Relaxed structures from a DFT study of Rh on W's site in WSe2 (P63/mmc)

They can include metastable forms and reference structures, such as a clean host or a free molecule. Learned potentials proposed many of the starting structures, and made any amorphous part.

A periodic cell (RhSe36W17, charge +1), relaxed in r2SCAN+rVV10:
54
Lattice="9.9001 0 0 4.95 8.5737 0 0 0 13.1509" pbc="T T T"
Se 9.942 4.055 1.428
Se 5.009 0.916 1.608
Se 3.341 3.779 1.601
Se 6.649 3.789 1.611
Se 8.312 6.686 1.574
Se 11.635 6.72 1.606
Se 1.703 0.93 1.696
Se 8.349 1.008 1.732
Se 5.007 6.672 1.655
W 8.267 4.8 3.238
W 11.565 4.77 3.192
W 3.363 1.852 3.281
W 6.61 1.892 3.296
W 4.987 4.731 3.285
W 6.696 7.561 3.321
W 9.952 7.597 3.276
W 13.243 7.615 3.324
Rh 9.981 1.609 3.502
Se 9.931 3.734 4.797
Se 3.294 3.789 4.904
Se 6.659 3.81 4.94
Se 11.585 6.614 4.936
Se 1.798 0.852 5.015
Se 5.004 0.915 4.969
Se 8.23 0.919 5.016
Se 5.007 6.627 4.966
Se 8.344 6.626 4.976
Se 3.298 1.898 8.205
Se 6.595 1.898 8.202
Se 9.897 1.9 8.2
Se 4.944 4.754 8.2
Se 8.247 4.754 8.201
Se 11.545 4.754 8.202
Se 6.598 7.612 8.201
Se 9.897 7.612 8.203
Se 13.195 7.612 8.199
W 4.954 0.95 9.861
W 1.652 0.951 9.86
W 8.255 0.951 9.857
W 3.303 3.809 9.862
W 6.602 3.81 9.858
W 9.903 3.809 9.863
W 4.953 6.666 9.858
W 8.253 6.665 9.86
W 11.554 6.665 9.861
Se 3.295 1.894 11.521
Se 6.598 1.896 11.519
Se 9.896 1.897 11.519
Se 4.945 4.757 11.519
Se 8.242 4.755 11.518
Se 11.548 4.755 11.522
Se 6.595 7.613 11.518
Se 9.897 7.612 11.518
Se 13.198 7.614 11.517

A periodic cell (RhSe76W37, charge -2, atomic moments summing to 0.9 μB), relaxed in r2SCAN+rVV10:
114
Lattice="-11.5501 -8.5737 0 -13.2001 5.7158 0 -6.6001 0 -13.1509" pbc="T T T"
Se -16.356 -7.66 -11.609
Se -9.972 -1.953 -11.563
Se -26.358 -1.923 -11.554
Se -11.622 0.933 -11.562
Se -8.436 0.892 -11.625
Se -16.46 3.775 -11.561
Se -24.732 -4.763 -11.522
Se -21.42 -4.736 -11.49
Se -14.879 -4.734 -11.498
Se -23.091 -1.901 -11.515
Se -19.795 -1.917 -11.494
Se -16.528 -1.925 -11.494
Se -13.237 -1.91 -11.521
Se -24.777 0.939 -11.521
Se -18.162 0.948 -11.52
Se -14.869 0.947 -11.527
Se -21.463 0.954 -11.531
Se -19.812 3.818 -11.538
Se -18.157 -4.944 -11.26
Rh -18.182 -7.355 -10.055
W -14.739 -6.639 -9.875
W -26.397 -3.822 -9.871
W -24.753 -0.968 -9.856
W -11.58 -0.961 -9.872
W -8.367 -0.965 -9.915
W -21.451 -0.93 -9.852
W -14.875 -0.938 -9.852
W -23.126 1.896 -9.868
W -19.815 1.915 -9.877
W -16.505 1.908 -9.865
W -13.217 1.897 -9.863
W -10.033 1.91 -9.881
W -18.066 4.763 -9.912
W -23.095 -3.803 -9.849
W -19.811 -3.764 -9.772
W -16.478 -3.773 -9.772
W -13.213 -3.807 -9.849
W -18.162 -0.939 -9.832
Se -16.492 -7.572 -8.312
Se -8.303 0.975 -8.3
Se -19.815 3.862 -8.264
Se -21.463 -4.775 -8.183
Se -14.834 -4.77 -8.171
Se -11.558 -4.771 -8.194
Se -26.381 -1.93 -8.18
Se -23.098 -1.896 -8.189
Se -16.501 -1.856 -8.153
Se -13.218 -1.899 -8.195
Se -9.933 -1.916 -8.202
Se -19.82 -1.848 -8.152
Se -11.598 0.93 -8.181
Se -21.458 0.98 -8.201
Se -18.17 0.987 -8.197
Se -14.866 0.965 -8.192
Se -16.498 3.814 -8.2
Se -13.202 3.809 -8.2
Se -18.154 -4.608 -8.041
Se -18.149 -6.666 -4.961
Se -14.848 -6.667 -4.952
Se -23.098 -3.808 -4.95
Se -19.8 -3.81 -4.958
Se -16.495 -3.811 -4.956
Se -18.148 -0.954 -4.953
Se -8.252 -0.952 -4.957
Se -4.95 -0.949 -4.96
Se -19.802 1.907 -4.954
Se -16.499 1.905 -4.953
Se -13.198 1.906 -4.95
Se -9.899 1.905 -4.954
Se -14.848 4.766 -4.951
Se -11.55 -6.668 -4.945
Se -13.197 -3.81 -4.946
Se -9.902 -3.811 -4.947
Se -21.452 -0.952 -4.949
Se -14.845 -0.955 -4.946
Se -11.55 -0.955 -4.947
W -13.2 -7.62 -3.282
W -21.448 -4.762 -3.287
W -18.148 -4.759 -3.294
W -14.847 -4.761 -3.283
W -11.549 -4.763 -3.279
W -8.25 -4.761 -3.286
W -23.099 -1.904 -3.281
W -19.799 -1.905 -3.289
W -16.498 -1.908 -3.286
W -13.196 -1.908 -3.279
W -9.898 -1.906 -3.284
W -6.599 -1.903 -3.292
W -18.15 0.954 -3.289
W -14.848 0.953 -3.285
W -11.549 0.952 -3.285
W -8.247 0.952 -3.292
W -4.951 0.955 -3.292
W -16.501 3.812 -3.291
W -13.199 3.811 -3.286
Se -14.854 -6.667 -1.623
Se -11.55 -6.669 -1.611
Se -23.098 -3.813 -1.62
Se -19.797 -3.81 -1.625
Se -16.5 -3.811 -1.62
Se -13.196 -3.813 -1.61
Se -9.9 -3.811 -1.614
Se -6.599 -3.807 -1.624
Se -21.446 -0.95 -1.621
Se -18.149 -0.952 -1.624
Se -14.85 -0.953 -1.619
Se -11.547 -0.953 -1.616
Se -8.247 -0.952 -1.624
Se -4.951 -0.951 -1.627
Se -16.501 1.906 -1.626
Se -13.198 1.906 -1.62
Se -9.896 1.904 -1.625
Se -6.6 1.909 -1.628
Se -14.851 4.76 -1.622

A periodic cell (RhSe76W37, atomic moments summing to 0.8 μB), relaxed in r2SCAN+rVV10:
114
Lattice="-11.5501 -8.5737 0 -13.2001 5.7158 0 -6.6001 0 -13.1509" pbc="T T T"
Se -9.911 -1.925 -11.553
Se -19.808 3.729 -11.566
Se -16.486 3.779 -11.563
Se -16.504 -7.699 -11.547
Se -24.74 -4.779 -11.53
Se -21.427 -4.778 -11.508
Se -14.896 -4.795 -11.516
Se -18.164 -4.643 -11.547
Se -26.404 -1.934 -11.546
Se -23.115 -1.925 -11.533
Se -19.819 -1.868 -11.531
Se -16.493 -1.872 -11.528
Se -13.197 -1.926 -11.53
Se -24.772 0.933 -11.53
Se -21.478 0.936 -11.53
Se -18.143 0.944 -11.536
Se -14.832 0.947 -11.535
Se -11.526 0.934 -11.536
Se -8.146 0.927 -11.439
W -14.858 -6.729 -9.884
W -26.407 -3.83 -9.876
W -23.097 -3.822 -9.863
W -16.542 -3.766 -9.861
W -13.224 -3.834 -9.869
W -8.226 -1.09 -9.87
W -24.767 -0.975 -9.869
W -21.48 -0.957 -9.864
W -14.832 -0.951 -9.868
W -11.542 -0.968 -9.868
W -18.154 -0.936 -9.863
W -23.127 1.901 -9.868
W -19.806 1.873 -9.871
W -16.484 1.9 -9.871
W -13.182 1.889 -9.869
W -9.892 1.867 -9.861
W -18.174 4.628 -9.896
Rh -18.308 -6.308 -9.794
W -19.788 -3.744 -9.846
Se -16.615 -7.634 -8.344
Se -8.187 0.923 -8.262
Se -21.441 -4.779 -8.205
Se -14.89 -4.806 -8.223
Se -11.573 -4.783 -8.207
Se -26.419 -1.933 -8.205
Se -23.12 -1.922 -8.198
Se -16.487 -1.866 -8.199
Se -13.198 -1.927 -8.206
Se -9.909 -1.925 -8.181
Se -19.822 -1.849 -8.187
Se -21.477 0.942 -8.204
Se -11.538 0.932 -8.197
Se -18.14 0.953 -8.201
Se -14.835 0.952 -8.204
Se -19.793 3.739 -8.189
Se -16.5 3.796 -8.196
Se -13.2 3.795 -8.209
Se -18.162 -4.585 -8.111
Se -18.149 -6.666 -4.952
Se -14.852 -6.67 -4.955
Se -11.55 -6.668 -4.952
Se -23.101 -3.81 -4.952
Se -13.202 -3.812 -4.952
Se -9.9 -3.811 -4.952
Se -14.851 -0.952 -4.952
Se -11.55 -0.952 -4.954
Se -8.249 -0.951 -4.954
Se -4.95 -0.95 -4.954
Se -19.801 1.904 -4.951
Se -16.501 1.906 -4.952
Se -13.2 1.906 -4.953
Se -9.898 1.906 -4.955
Se -14.851 4.764 -4.953
Se -19.803 -3.807 -4.948
Se -16.498 -3.809 -4.948
Se -21.451 -0.952 -4.95
Se -18.15 -0.953 -4.948
W -13.2 -7.62 -3.29
W -21.452 -4.763 -3.287
W -18.15 -4.762 -3.287
W -14.85 -4.766 -3.287
W -11.55 -4.763 -3.289
W -8.251 -4.764 -3.287
W -23.1 -1.905 -3.287
W -19.802 -1.903 -3.285
W -16.499 -1.904 -3.286
W -13.2 -1.904 -3.29
W -9.9 -1.904 -3.291
W -6.6 -1.905 -3.29
W -18.15 0.953 -3.287
W -14.85 0.953 -3.29
W -11.549 0.953 -3.291
W -8.249 0.954 -3.29
W -4.949 0.954 -3.288
W -16.5 3.812 -3.289
W -13.201 3.811 -3.29
Se -14.848 -6.67 -1.622
Se -11.551 -6.668 -1.625
Se -23.102 -3.81 -1.624
Se -19.801 -3.811 -1.623
Se -16.499 -3.812 -1.624
Se -13.2 -3.809 -1.626
Se -9.901 -3.809 -1.626
Se -6.601 -3.81 -1.624
Se -21.453 -0.953 -1.621
Se -18.15 -0.951 -1.623
Se -14.849 -0.951 -1.625
Se -11.549 -0.952 -1.628
Se -8.25 -0.952 -1.627
Se -4.95 -0.952 -1.626
Se -16.499 1.907 -1.626
Se -13.2 1.904 -1.628
Se -9.9 1.904 -1.626
Se -6.599 1.906 -1.625
Se -14.85 4.766 -1.625

A periodic cell (RhSe76W37, atomic moments summing to 0.9 μB), relaxed in r2SCAN+rVV10:
114
Lattice="-11.5501 -8.5737 0 -13.2001 5.7158 0 -6.6001 0 -13.1509" pbc="T T T"
Se -16.373 -7.64 -11.564
Se -16.509 -1.869 -11.554
Se -11.555 0.978 -11.553
Se -24.748 -4.741 -11.528
Se -21.498 -4.698 -11.549
Se -14.844 -4.737 -11.521
Se -26.351 -1.889 -11.539
Se -23.089 -1.851 -11.523
Se -19.79 -1.875 -11.545
Se -13.199 -1.87 -11.52
Se -9.908 -1.865 -11.54
Se -24.74 0.998 -11.529
Se -21.441 0.996 -11.524
Se -18.153 0.982 -11.52
Se -14.845 0.973 -11.526
Se -16.471 3.818 -11.533
Se -19.801 3.87 -11.514
Se -18.168 -4.851 -11.398
Se -8.226 1.048 -11.439
Rh -17.956 -6.842 -9.866
W -14.77 -6.653 -9.863
W -26.384 -3.788 -9.863
W -23.112 -3.764 -9.863
W -13.194 -3.779 -9.863
W -19.908 -3.748 -9.861
W -16.472 -3.728 -9.865
W -24.738 -0.906 -9.862
W -21.423 -0.911 -9.862
W -18.146 -0.938 -9.862
W -14.868 -0.931 -9.863
W -11.543 -0.91 -9.861
W -8.29 -0.928 -9.86
W -16.494 1.924 -9.863
W -13.191 1.918 -9.862
W -23.095 1.952 -9.862
W -19.796 1.953 -9.862
W -10.007 2.018 -9.859
W -18.095 4.786 -9.864
Se -18.165 -4.83 -8.297
Se -8.226 1.053 -8.288
Se -16.377 -7.639 -8.168
Se -21.499 -4.696 -8.174
Se -14.844 -4.737 -8.207
Se -11.541 -4.718 -8.197
Se -26.351 -1.889 -8.187
Se -23.089 -1.851 -8.201
Se -19.789 -1.876 -8.179
Se -16.509 -1.872 -8.173
Se -13.2 -1.871 -8.206
Se -9.909 -1.866 -8.182
Se -21.441 0.996 -8.2
Se -18.152 0.982 -8.205
Se -14.845 0.972 -8.2
Se -11.559 0.977 -8.169
Se -16.471 3.819 -8.194
Se -13.198 3.833 -8.198
Se -19.798 3.871 -8.209
Se -18.148 -6.671 -4.95
Se -11.549 -6.669 -4.951
Se -23.103 -3.81 -4.95
Se -19.798 -3.813 -4.954
Se -16.501 -3.813 -4.952
Se -21.45 -0.952 -4.951
Se -18.149 -0.951 -4.952
Se -8.252 -0.951 -4.952
Se -19.801 1.906 -4.951
Se -9.899 1.903 -4.952
Se -14.849 -6.668 -4.948
Se -13.201 -3.811 -4.949
Se -9.901 -3.811 -4.949
Se -14.849 -0.953 -4.949
Se -11.552 -0.954 -4.949
Se -4.949 -0.953 -4.949
Se -16.5 1.906 -4.949
Se -13.201 1.906 -4.949
Se -14.85 4.763 -4.948
W -13.197 -7.62 -3.286
W -21.449 -4.763 -3.29
W -18.149 -4.765 -3.287
W -14.85 -4.762 -3.285
W -11.55 -4.764 -3.287
W -8.25 -4.762 -3.286
W -23.099 -1.904 -3.287
W -19.798 -1.905 -3.29
W -16.5 -1.906 -3.288
W -13.2 -1.906 -3.284
W -9.9 -1.905 -3.286
W -6.6 -1.904 -3.288
W -18.15 0.954 -3.287
W -14.849 0.953 -3.286
W -11.55 0.954 -3.287
W -8.248 0.953 -3.287
W -4.949 0.953 -3.285
W -16.499 3.811 -3.285
W -13.2 3.811 -3.285
Se -14.848 -6.669 -1.622
Se -11.548 -6.669 -1.623
Se -23.098 -3.811 -1.624
Se -19.8 -3.811 -1.627
Se -16.502 -3.81 -1.623
Se -13.198 -3.813 -1.62
Se -9.902 -3.812 -1.621
Se -6.6 -3.81 -1.624
Se -21.447 -0.954 -1.625
Se -18.15 -0.953 -1.625
Se -14.852 -0.953 -1.623
Se -11.55 -0.952 -1.623
Se -8.25 -0.953 -1.624
Se -4.951 -0.954 -1.623
Se -16.5 1.905 -1.623
Se -13.2 1.905 -1.622
Se -9.9 1.906 -1.625
Se -6.6 1.905 -1.622
Se -14.85 4.766 -1.62

A periodic cell (RhSe36W17, atomic moments summing to 0.9 μB), relaxed in r2SCAN+rVV10:
54
Lattice="9.9001 0 0 4.95 8.5737 0 0 0 13.1509" pbc="T T T"
Se 1.817 0.84 1.443
Se 8.18 0.971 1.529
Se 4.968 0.943 1.566
Se 3.219 3.827 1.632
Se 6.585 3.86 1.611
Se 8.307 6.621 1.57
Se 11.536 6.649 1.596
Se 4.944 6.671 1.578
Se 9.856 3.711 1.795
Rh 10.033 1.475 3.018
W 3.288 1.86 3.229
W 6.534 1.963 3.242
W 6.679 7.611 3.2
W 13.172 7.668 3.215
W 4.915 4.772 3.257
W 8.188 4.83 3.34
W 11.486 4.814 3.339
W 9.91 7.619 3.261
Se 8.309 1.09 4.788
Se 1.668 0.941 4.851
Se 4.95 0.955 4.915
Se 3.255 3.801 4.916
Se 6.546 3.836 4.949
Se 4.95 6.724 4.868
Se 11.586 6.753 4.936
Se 8.25 6.736 4.961
Se 9.861 4.055 5.107
Se 3.301 1.904 8.17
Se 6.604 1.904 8.17
Se 9.903 1.903 8.17
Se 4.948 4.765 8.17
Se 8.247 4.762 8.171
Se 11.553 4.764 8.167
Se 6.6 7.621 8.173
Se 9.904 7.62 8.17
Se 13.203 7.624 8.17
W 1.657 0.956 9.835
W 4.957 0.956 9.831
W 8.258 0.958 9.834
W 3.304 3.816 9.832
W 6.603 3.815 9.834
W 9.906 3.815 9.828
W 4.954 6.672 9.833
W 8.257 6.668 9.831
W 11.558 6.67 9.832
Se 3.306 1.907 11.491
Se 6.601 1.905 11.492
Se 9.904 1.907 11.497
Se 4.948 4.762 11.496
Se 8.254 4.758 11.495
Se 11.548 4.761 11.496
Se 6.603 7.614 11.492
Se 9.903 7.617 11.492
Se 13.2 7.62 11.495

A periodic cell (RhSe76W37, atomic moments summing to 0.9 μB), relaxed in r2SCAN+rVV10:
114
Lattice="-11.5501 -8.5737 0 -13.2001 5.7158 0 -6.6001 0 -13.1509" pbc="T T T"
Se -16.321 -7.735 -11.683
Se -9.924 -1.918 -11.561
Se -11.566 0.942 -11.558
Se -8.315 0.937 -11.592
Se -19.794 3.805 -11.563
Se -16.434 3.753 -11.575
Se -24.717 -4.764 -11.54
Se -14.922 -4.759 -11.487
Se -21.423 -4.725 -11.499
Se -26.352 -1.916 -11.541
Se -23.09 -1.891 -11.527
Se -19.796 -1.888 -11.505
Se -16.516 -1.908 -11.5
Se -13.213 -1.921 -11.528
Se -14.835 0.943 -11.54
Se -24.772 0.959 -11.533
Se -21.461 0.969 -11.541
Se -18.149 0.951 -11.538
Se -18.179 -4.864 -11.31
Rh -18.008 -7.124 -10.1
W -14.835 -6.724 -9.889
W -26.376 -3.834 -9.884
W -23.095 -3.795 -9.857
W -13.22 -3.824 -9.859
W -11.55 -0.955 -9.879
W -24.739 -0.939 -9.867
W -21.457 -0.914 -9.861
W -14.844 -0.94 -9.864
W -8.281 -0.942 -9.918
W -23.113 1.919 -9.876
W -19.8 1.918 -9.888
W -16.485 1.895 -9.878
W -13.188 1.905 -9.874
W -9.963 1.931 -9.878
W -18.067 4.736 -9.931
W -16.543 -3.756 -9.773
W -19.831 -3.728 -9.772
W -18.154 -0.923 -9.842
Se -16.47 -7.652 -8.275
Se -8.194 1.04 -8.332
Se -19.79 3.848 -8.264
Se -21.467 -4.757 -8.177
Se -14.882 -4.796 -8.198
Se -11.555 -4.754 -8.2
Se -26.379 -1.925 -8.219
Se -23.098 -1.883 -8.195
Se -13.199 -1.91 -8.207
Se -9.888 -1.883 -8.216
Se -19.822 -1.813 -8.156
Se -16.488 -1.833 -8.166
Se -11.555 0.939 -8.199
Se -21.454 0.993 -8.208
Se -18.155 0.993 -8.203
Se -14.835 0.962 -8.205
Se -16.474 3.794 -8.217
Se -13.192 3.807 -8.203
Se -18.174 -4.515 -8.009
Se -18.148 -6.666 -4.959
Se -14.849 -6.668 -4.956
Se -11.549 -6.669 -4.955
Se -23.099 -3.809 -4.956
Se -19.802 -3.809 -4.957
Se -16.496 -3.808 -4.956
Se -13.2 -3.811 -4.955
Se -9.901 -3.81 -4.958
Se -21.451 -0.951 -4.955
Se -18.148 -0.952 -4.956
Se -14.848 -0.953 -4.954
Se -11.55 -0.954 -4.956
Se -8.249 -0.95 -4.961
Se -4.949 -0.951 -4.96
Se -19.8 1.907 -4.959
Se -16.5 1.905 -4.957
Se -13.199 1.904 -4.957
Se -9.897 1.903 -4.959
Se -14.85 4.764 -4.957
W -13.198 -7.621 -3.291
W -21.448 -4.764 -3.294
W -18.148 -4.76 -3.296
W -14.848 -4.761 -3.29
W -11.549 -4.763 -3.292
W -8.251 -4.76 -3.294
W -23.099 -1.905 -3.291
W -19.799 -1.904 -3.294
W -16.498 -1.905 -3.291
W -13.198 -1.907 -3.29
W -9.898 -1.905 -3.294
W -6.6 -1.904 -3.296
W -18.15 0.954 -3.294
W -14.849 0.953 -3.293
W -11.548 0.952 -3.294
W -8.247 0.952 -3.295
W -4.95 0.953 -3.294
W -16.5 3.811 -3.295
W -13.2 3.809 -3.295
Se -14.85 -6.668 -1.631
Se -11.548 -6.668 -1.626
Se -23.1 -3.816 -1.633
Se -19.799 -3.81 -1.631
Se -16.499 -3.81 -1.628
Se -13.196 -3.812 -1.625
Se -9.901 -3.81 -1.627
Se -6.601 -3.809 -1.631
Se -18.149 -0.951 -1.63
Se -14.848 -0.952 -1.628
Se -11.547 -0.953 -1.629
Se -8.248 -0.953 -1.631
Se -4.951 -0.953 -1.632
Se -21.446 -0.949 -1.632
Se -16.5 1.906 -1.631
Se -13.198 1.905 -1.63
Se -9.898 1.903 -1.632
Se -6.599 1.907 -1.632
Se -14.85 4.761 -1.631

A periodic cell (RhSe36W17, atomic moments summing to 0.9 μB), relaxed in r2SCAN+rVV10:
54
Lattice="9.9001 0 0 4.95 8.5737 0 0 0 13.1509" pbc="T T T"
Se 1.76 0.901 1.602
Se 4.976 0.925 1.587
Se 3.273 3.813 1.642
Se 6.539 3.857 1.597
Se 4.944 6.714 1.639
Se 8.282 6.656 1.595
Se 11.533 6.678 1.564
Se 8.267 1.017 1.726
Se 9.872 3.718 1.738
Rh 10.082 1.738 3.288
W 3.363 1.875 3.288
W 6.484 1.989 3.288
W 4.925 4.785 3.287
W 8.125 4.793 3.288
W 11.548 4.85 3.288
W 6.67 7.597 3.288
W 9.925 7.598 3.287
W 13.131 7.581 3.287
Se 8.269 1.017 4.849
Se 9.873 3.716 4.833
Se 3.272 3.813 4.934
Se 4.944 6.714 4.936
Se 1.759 0.901 4.973
Se 4.974 0.924 4.988
Se 6.54 3.857 4.979
Se 8.282 6.657 4.98
Se 11.535 6.679 5.01
Se 3.296 1.906 8.202
Se 6.597 1.907 8.201
Se 9.896 1.904 8.198
Se 4.942 4.765 8.2
Se 8.246 4.761 8.199
Se 11.543 4.761 8.198
Se 6.595 7.619 8.202
Se 9.896 7.622 8.203
Se 13.194 7.624 8.198
W 1.651 0.96 9.862
W 4.954 0.961 9.863
W 8.254 0.961 9.862
W 3.3 3.82 9.862
W 6.6 3.82 9.863
W 9.901 3.815 9.862
W 4.949 6.678 9.862
W 8.252 6.674 9.862
W 11.552 6.674 9.862
Se 3.296 1.906 11.523
Se 6.598 1.906 11.525
Se 9.896 1.903 11.526
Se 4.942 4.765 11.525
Se 8.246 4.76 11.526
Se 11.542 4.761 11.526
Se 6.594 7.619 11.524
Se 9.896 7.62 11.521
Se 13.194 7.623 11.526

A periodic cell (RhSe36W17, charge +2, net moment 1 μB), relaxed in HSE06:
54
Lattice="9.9001 0 0 4.95 8.5737 0 0 0 13.1509" pbc="T T T"
Se 4.942 0.953 1.622
Se 3.276 3.789 1.644
Se 6.62 3.793 1.64
Se 9.886 3.895 1.636
Se 4.944 6.615 1.619
Se 8.26 6.694 1.586
Se 11.529 6.691 1.607
Se 1.576 0.934 1.713
Se 8.323 0.95 1.714
W 3.297 1.874 3.291
W 6.581 1.882 3.291
Rh 9.903 2.082 3.289
W 4.945 4.73 3.289
W 8.246 4.835 3.29
W 11.525 4.805 3.288
W 6.601 7.504 3.289
W 13.194 7.526 3.287
W 9.886 7.635 3.289
Se 1.578 0.932 4.869
Se 8.322 0.947 4.864
Se 3.275 3.791 4.935
Se 6.62 3.793 4.939
Se 9.887 3.894 4.941
Se 4.943 0.952 4.958
Se 4.943 6.613 4.957
Se 8.26 6.694 4.993
Se 11.531 6.692 4.969
Se 3.298 1.899 8.214
Se 6.6 1.899 8.214
Se 9.9 1.902 8.215
Se 4.949 4.757 8.217
Se 8.25 4.76 8.215
Se 11.549 4.76 8.214
Se 6.599 7.619 8.215
Se 9.899 7.62 8.217
Se 13.201 7.618 8.214
W 1.654 0.955 9.865
W 4.954 0.956 9.865
W 8.255 0.955 9.864
W 3.304 3.81 9.864
W 6.606 3.809 9.864
W 9.905 3.812 9.863
W 4.955 6.671 9.865
W 8.254 6.671 9.864
W 11.555 6.67 9.864
Se 3.297 1.901 11.516
Se 6.601 1.9 11.515
Se 9.899 1.903 11.513
Se 4.949 4.757 11.511
Se 8.249 4.761 11.512
Se 11.549 4.761 11.513
Se 6.599 7.619 11.514
Se 9.9 7.619 11.512
Se 13.199 7.618 11.514

A periodic cell (RhSe36W17, charge +1), relaxed in HSE06:
54
Lattice="9.9001 0 0 4.95 8.5737 0 0 0 13.1509" pbc="T T T"
Se 4.948 0.955 1.618
Se 6.633 3.786 1.648
Se 9.887 3.939 1.631
Se 4.947 6.582 1.608
Se 8.259 6.715 1.577
Se 11.537 6.707 1.606
Se 1.57 0.924 1.731
Se 8.367 0.95 1.748
Se 3.269 3.782 1.653
W 3.306 1.863 3.289
W 6.582 1.877 3.288
Rh 9.939 2.149 3.288
W 4.948 4.72 3.288
W 11.524 4.828 3.288
W 8.242 4.876 3.288
W 6.578 7.456 3.288
W 13.226 7.489 3.287
W 9.883 7.644 3.288
Se 1.571 0.923 4.848
Se 8.367 0.949 4.827
Se 3.269 3.782 4.923
Se 6.634 3.786 4.928
Se 9.887 3.94 4.945
Se 4.949 0.954 4.958
Se 4.946 6.582 4.966
Se 8.259 6.715 5
Se 11.539 6.707 4.97
Se 3.296 1.898 8.213
Se 6.6 1.898 8.214
Se 9.898 1.902 8.215
Se 4.948 4.753 8.216
Se 8.247 4.759 8.217
Se 11.549 4.758 8.215
Se 6.597 7.617 8.216
Se 9.899 7.619 8.218
Se 13.2 7.617 8.215
W 1.652 0.954 9.865
W 4.954 0.955 9.864
W 8.256 0.954 9.864
W 3.303 3.808 9.864
W 6.604 3.807 9.864
W 9.904 3.811 9.864
W 4.954 6.666 9.864
W 8.254 6.67 9.864
W 11.556 6.669 9.864
Se 3.297 1.899 11.515
Se 6.6 1.898 11.515
Se 9.898 1.902 11.513
Se 4.948 4.753 11.512
Se 8.247 4.759 11.511
Se 11.549 4.758 11.512
Se 6.596 7.617 11.513
Se 9.901 7.618 11.511
Se 13.201 7.616 11.513

A periodic cell (RhSe36W17, net moment 1 μB), relaxed in HSE06:
54
Lattice="9.9001 0 0 4.95 8.5737 0 0 0 13.1509" pbc="T T T"
Se 4.953 0.934 1.575
Se 9.887 3.938 1.613
Se 4.949 6.584 1.609
Se 8.257 6.708 1.596
Se 11.544 6.701 1.617
Se 1.571 0.947 1.744
Se 3.271 3.774 1.655
Se 6.626 3.79 1.654
Se 8.359 0.977 1.763
W 3.36 1.843 3.288
W 6.522 1.866 3.289
Rh 9.944 2.158 3.288
W 4.943 4.719 3.288
W 11.528 4.812 3.288
W 8.243 4.854 3.288
W 6.569 7.475 3.288
W 13.236 7.498 3.287
W 9.888 7.655 3.288
Se 1.572 0.946 4.835
Se 8.359 0.976 4.814
Se 3.271 3.774 4.92
Se 6.627 3.791 4.923
Se 4.952 0.933 5.002
Se 9.886 3.938 4.963
Se 4.948 6.584 4.965
Se 8.257 6.708 4.98
Se 11.546 6.702 4.958
Se 3.296 1.898 8.212
Se 6.601 1.899 8.213
Se 9.898 1.902 8.212
Se 4.948 4.754 8.213
Se 8.247 4.758 8.215
Se 11.549 4.758 8.214
Se 6.597 7.618 8.214
Se 9.899 7.618 8.216
Se 13.2 7.618 8.213
W 1.651 0.954 9.864
W 4.954 0.954 9.864
W 8.256 0.953 9.864
W 3.303 3.807 9.864
W 6.603 3.808 9.864
W 9.903 3.81 9.864
W 4.953 6.666 9.864
W 8.252 6.67 9.864
W 11.556 6.669 9.864
Se 3.296 1.898 11.516
Se 6.601 1.898 11.516
Se 9.898 1.901 11.517
Se 4.947 4.754 11.515
Se 8.247 4.759 11.513
Se 11.55 4.758 11.514
Se 6.596 7.617 11.514
Se 9.901 7.616 11.512
Se 13.201 7.616 11.515

A periodic cell (RhSe36W17, charge -1), relaxed in HSE06:
54
Lattice="9.9001 0 0 4.95 8.5737 0 0 0 13.1509" pbc="T T T"
Se 1.875 0.787 1.468
Se 5.002 0.913 1.618
Se 8.206 0.985 1.619
Se 8.327 6.562 1.636
Se 11.553 6.63 1.649
Se 4.94 6.66 1.647
Se 3.198 3.794 1.688
Se 6.543 3.857 1.655
Se 9.839 3.647 1.887
Rh 10.109 1.367 3.071
W 6.712 7.586 3.236
W 3.301 1.808 3.262
W 6.521 1.989 3.288
W 4.889 4.75 3.3
W 9.93 7.584 3.302
W 13.166 7.66 3.266
W 8.134 4.77 3.39
W 11.463 4.793 3.37
Se 8.355 1.119 4.784
Se 1.711 0.885 4.892
Se 4.972 0.925 4.946
Se 3.227 3.761 4.93
Se 4.957 6.713 4.886
Se 6.493 3.832 4.997
Se 8.26 6.693 4.98
Se 11.592 6.722 4.969
Se 9.834 3.999 5.124
Se 3.294 1.899 8.21
Se 6.596 1.901 8.21
Se 9.896 1.899 8.209
Se 4.938 4.761 8.208
Se 8.241 4.756 8.205
Se 11.543 4.759 8.203
Se 6.593 7.615 8.212
Se 9.897 7.615 8.209
Se 13.195 7.62 8.209
W 1.65 0.951 9.864
W 4.952 0.952 9.86
W 8.252 0.954 9.862
W 3.296 3.812 9.86
W 6.597 3.813 9.861
W 9.899 3.811 9.855
W 4.947 6.668 9.861
W 8.25 6.663 9.858
W 11.551 6.665 9.86
Se 3.298 1.902 11.51
Se 6.594 1.902 11.51
Se 9.896 1.902 11.513
Se 4.939 4.759 11.512
Se 8.246 4.753 11.511
Se 11.539 4.755 11.513
Se 6.596 7.609 11.509
Se 9.895 7.612 11.509
Se 13.193 7.616 11.513
